CoCd (P6/mmm)

CoCd was built from CoSn (P6/mmm) by replacing Sn by Cd.

Method
Quantum ESPRESSO relaxed the cell in PBEsol, with GBRV 1.5 ultrasoft PBEsol pseudopotentials, cutoffs of 60 Ry for the orbitals and 480 Ry for the density, and Gaussian smearing of 0.1 eV. A copy was also relaxed with the machine-learned potential MACE-MPA-0, r2SCAN (GPAW) and LDA (VASP).

Computing times, on virtual CPUs of a shared Intel Xeon server
Method | k-points | One run
PBEsol (Quantum ESPRESSO) | 8×8×8 | 2.6 min on 8 CPUs
LDA (VASP) | 8×8×8 | not given
r2SCAN (GPAW) | 8×8×8 | not given
MS1 (VASP) | 8×8×8 | not given
MACE-MPA-0 | n/a | under 1 s on 1 CPU
One run is the wall time to compute the 6-atom cell from scratch, at fixed geometry with those k-points, plus any analysis of its bands, orbitals and charges, which differs between methods.

The density of states is a broadened average over interpolated bands, and can be 20% or more from the value at the Fermi level itself. The spins were started parallel, and another order may lie lower.

Structure
Hexagonal, P6/mmm (No. 191), with a = 5.047 Å, c = 4.517 Å
Co 3f (0, 1/2, 0)
Cd 1a (0, 0, 0), 2d (1/3, 2/3, 1/2)

Properties
Property | PBEsol | MACE-MPA-0 | r2SCAN | LDA
Formation energy (eV/atom) | 0.327 | 0.317 | 0.256 | 0.314
Spin moment per atom (μB) | 0.68 | n/a | 0.73 | 0.61
Volume per atom (Å³) | 16.60 | 17.62 | 17.39 | 16.13
Bulk modulus (GPa) | n/a | 86 | n/a | n/a
Density of states at E_F (states/eV per atom) | 0.78 | n/a | 0.60 | 0.97
Highest phonon at Γ (cm⁻¹) | n/a | 231 | 287 | n/a

It has no band gap in PBEsol, and the states at the Fermi level are mainly Co d. The hybrid HSE06 in the program VASP has no result, as it failed a test of convergence.

Stability
At 0 K, r2SCAN finds it unstable, with imaginary vibration at the zone centre (down to 32i cm⁻¹). In PBEsol it is unstable against its elements.